Relaxed structures: W2Mo2SSe7

Biaxial strain was applied to W2Mo2SSe7 in the (100) plane. Positive strain is tensile. Indices refer to the conventional cell of the ordered crystal (Cm). On the hexagonal axes of the simpler crystal in which S and Se aren't told apart, (100) is of the type {0001}. The atoms and the rest of the lattice relaxed, so that the only stress is the imposed one.

W2Mo2SSe7 (Cm), -1.5% biaxial strain in the (100) plane, relaxed in PBE+D3(BJ):
{"group": "Cm", "cell": {"a": 26.154, "b": 3.212, "c": 5.563, "beta": 102.27}, "sites": [["Mo", "2a", 0.3753, 0.5, 0.5421], ["Mo", "2a", 0.3755, 0, 0.0416], ["S", "2a", 0.063, 0, 0.73], ["Se", "2a", 0.0566, 0.5, 0.2234], ["Se", "2a", 0.19, 0.5, 0.3563], ["Se", "2a", 0.1911, 0, 0.8584], ["Se", "2a", 0.3089, 0, 0.6422], ["Se", "2a", 0.3091, 0.5, 0.1421], ["Se", "2a", 0.4417, 0.5, 0.2757], ["Se", "2a", 0.4419, 0, 0.7742], ["W", "2a", 0.1234, 0.5, 0.9541], ["W", "2a", 0.1234, 0, 0.4598]]}

W2Mo2SSe7 (Cm), -0.75% biaxial strain in the (100) plane, relaxed in PBE+D3(BJ):
{"group": "Cm", "cell": {"a": 26.089, "b": 3.237, "c": 5.605, "beta": 102.39}, "sites": [["Mo", "2a", 0.1245, 0.5, 0.9584], ["Mo", "2a", 0.1247, 0, 0.4579], ["S", "2a", 0.4368, 0.5, 0.2698], ["Se", "2a", 0.0582, 0.5, 0.226], ["Se", "2a", 0.0584, 0, 0.7245], ["Se", "2a", 0.1908, 0, 0.8577], ["Se", "2a", 0.1909, 0.5, 0.3576], ["Se", "2a", 0.309, 0.5, 0.1417], ["Se", "2a", 0.3102, 0, 0.644], ["Se", "2a", 0.4432, 0, 0.7765], ["W", "2a", 0.3766, 0.5, 0.54], ["W", "2a", 0.3766, 0, 0.0462]]}

W2Mo2SSe7 (Cm), +0.75% biaxial strain in the (100) plane, relaxed in PBE+D3(BJ):
{"group": "Cm", "cell": {"a": 25.962, "b": 3.286, "c": 5.69, "beta": 102.65}, "sites": [["Mo", "2a", 0.1245, 0.5, 0.9583], ["Mo", "2a", 0.1247, 0, 0.4579], ["S", "2a", 0.4365, 0.5, 0.2695], ["Se", "2a", 0.0585, 0.5, 0.2262], ["Se", "2a", 0.0587, 0, 0.7248], ["Se", "2a", 0.1905, 0, 0.8574], ["Se", "2a", 0.1906, 0.5, 0.3573], ["Se", "2a", 0.3093, 0.5, 0.1418], ["Se", "2a", 0.3106, 0, 0.6444], ["Se", "2a", 0.4428, 0, 0.7761], ["W", "2a", 0.3766, 0.5, 0.5395], ["W", "2a", 0.3766, 0, 0.0467]]}

W2Mo2SSe7 (Cm), +1.5% biaxial strain in the (100) plane, relaxed in PBE+D3(BJ):
{"group": "Cm", "cell": {"a": 25.901, "b": 3.31, "c": 5.732, "beta": 102.78}, "sites": [["Mo", "2a", 0.3753, 0.5, 0.5421], ["Mo", "2a", 0.3755, 0, 0.0417], ["S", "2a", 0.0636, 0, 0.7306], ["Se", "2a", 0.0573, 0.5, 0.224], ["Se", "2a", 0.1892, 0.5, 0.3553], ["Se", "2a", 0.1906, 0, 0.8581], ["Se", "2a", 0.3095, 0, 0.6429], ["Se", "2a", 0.3097, 0.5, 0.1428], ["Se", "2a", 0.4411, 0.5, 0.275], ["Se", "2a", 0.4413, 0, 0.7736], ["W", "2a", 0.1234, 0.5, 0.9531], ["W", "2a", 0.1234, 0, 0.4608]]}

W2Mo2SSe7 (Cm), +1.5% biaxial strain in the (100) plane, other dimensions held, relaxed in PBE+D3(BJ):
{"group": "Cm", "cell": {"a": 26.043, "b": 3.31, "c": 5.732, "beta": 102.7}, "sites": [["Mo", "2a", 0.3753, 0.5, 0.5421], ["Mo", "2a", 0.3754, 0, 0.0417], ["S", "2a", 0.064, 0, 0.731], ["Se", "2a", 0.0577, 0.5, 0.2243], ["Se", "2a", 0.1888, 0.5, 0.355], ["Se", "2a", 0.1903, 0, 0.8577], ["Se", "2a", 0.3099, 0, 0.6432], ["Se", "2a", 0.31, 0.5, 0.1431], ["Se", "2a", 0.4408, 0.5, 0.2746], ["Se", "2a", 0.441, 0, 0.7733], ["W", "2a", 0.1234, 0.5, 0.9531], ["W", "2a", 0.1234, 0, 0.4607]]}
